Relaxed structures: AlCl3

In AlCl3 at 3 GPa, every Al atom was replaced by Ti, Ga or In. Each began in the structure of AlCl3, and the atoms and the lattice relaxed at 3 GPa within its symmetry.

AlCl3 (R-3), at 3 GPa, relaxed in r2SCAN+D3(BJ) (our DFT code):
{"group": "R-3", "cell": {"a": 5.801, "c": 16.462}, "sites": [["Al", "6c", 0, 0, 0.1664], ["Cl", "18f", 0.0009, 0.6505, 0.4201]]}

AlCl3 (R-3), at 3 GPa, relaxed in rev-vdW-DF2 (VASP):
{"group": "R-3", "cell": {"a": 5.806, "c": 16.399}, "sites": [["Al", "6c", 0, 0, 0.1663], ["Cl", "18f", 0.001, 0.3484, 0.4193]]}

AlCl3 (R-3), at 3 GPa, relaxed in HSE06+D3(BJ) (our DFT code):
{"group": "R-3", "cell": {"a": 5.765, "c": 16.36}, "sites": [["Al", "6c", 0, 0, 0.1664], ["Cl", "18f", 0.0009, 0.6512, 0.4199]]}

TiCl3 (R-3), at 3 GPa, spin-polarized, relaxed in r2SCAN+D3(BJ) (our DFT code):
{"group": "R-3", "cell": {"a": 5.836, "c": 16.678}, "sites": [["Cl", "18f", 0.0004, 0.6658, 0.4166], ["Ti", "6c", 0, 0, 0.1666]]}

TiCl3 (R-3), at 3 GPa, spin-polarized, relaxed in rVV10 (our DFT code):
{"group": "R-3", "cell": {"a": 5.877, "c": 16.692}, "sites": [["Cl", "18f", 0.0001, 0.333, 0.251], ["Ti", "6c", 0, 0, 0.1666]]}

TiCl3 (R-3), at 3 GPa, spin-polarized, relaxed in HSE06+D3(BJ) (our DFT code):
{"group": "R-3", "cell": {"a": 5.961, "c": 16.342}, "sites": [["Cl", "18f", 0.0012, 0.6577, 0.4166], ["Ti", "6c", 0, 0, 0.1663]]}

TiCl3 (R-3), at 3 GPa, spin-polarized, relaxed in LDA (CP2K):
{"group": "R-3", "cell": {"a": 5.677, "c": 16.274}, "sites": [["Cl", "18f", 0.0002, 0.3306, 0.4148], ["Ti", "6c", 0, 0, 0.1666]]}

GaCl3 (R-3), at 3 GPa, relaxed in r2SCAN+D3(BJ) (our DFT code):
{"group": "R-3", "cell": {"a": 5.882, "c": 16.542}, "sites": [["Cl", "18f", 0.0012, 0.3475, 0.4187], ["Ga", "6c", 0, 0, 0.1663]]}

GaCl3 (R-3), at 3 GPa, relaxed in rVV10 (our DFT code):
{"group": "R-3", "cell": {"a": 5.955, "c": 16.498}, "sites": [["Cl", "18f", 0.0015, 0.6569, 0.4171], ["Ga", "6c", 0, 0, 0.1662]]}

GaCl3 (R-3), at 3 GPa, relaxed in HSE06+D3(BJ) (our DFT code):
{"group": "R-3", "cell": {"a": 5.857, "c": 16.434}, "sites": [["Cl", "18f", 0.0012, 0.3469, 0.4185], ["Ga", "6c", 0, 0, 0.1663]]}

GaCl3 (R-3), at 3 GPa, relaxed in LDA (CP2K):
{"group": "R-3", "cell": {"a": 5.803, "c": 16.131}, "sites": [["Cl", "18f", 0.0016, 0.3436, 0.4168], ["Ga", "6c", 0, 0, 0.1661]]}

InCl3 (R-3), at 3 GPa, relaxed in r2SCAN+D3(BJ) (our DFT code):
{"group": "R-3", "cell": {"a": 6.228, "c": 16.747}, "sites": [["Cl", "18f", 0.0015, 0.6625, 0.4147], ["In", "6c", 0, 0, 0.166]]}

InCl3 (R-3), at 3 GPa, relaxed in rVV10 (our DFT code):
{"group": "R-3", "cell": {"a": 6.289, "c": 16.648}, "sites": [["Cl", "18f", 0.0002, 0.3319, 0.2536], ["In", "6c", 0, 0, 0.166]]}

InCl3 (R-3), at 3 GPa, relaxed in rev-vdW-DF2 (VASP):
{"group": "R-3", "cell": {"a": 6.234, "c": 16.668}, "sites": [["Cl", "18f", 0.0005, 0.6687, 0.747], ["In", "6c", 0, 0, 0.166]]}

InCl3 (R-3), at 3 GPa, relaxed in HSE06+D3(BJ) (our DFT code):
{"group": "R-3", "cell": {"a": 6.197, "c": 16.595}, "sites": [["Cl", "18f", 0.0014, 0.6635, 0.4145], ["In", "6c", 0, 0, 0.1661]]}

InCl3 (R-3), at 3 GPa, relaxed in LDA (CP2K):
{"group": "R-3", "cell": {"a": 6.137, "c": 16.31}, "sites": [["Cl", "18f", 0.001, 0.3323, 0.254], ["In", "6c", 0, 0, 0.1658]]}
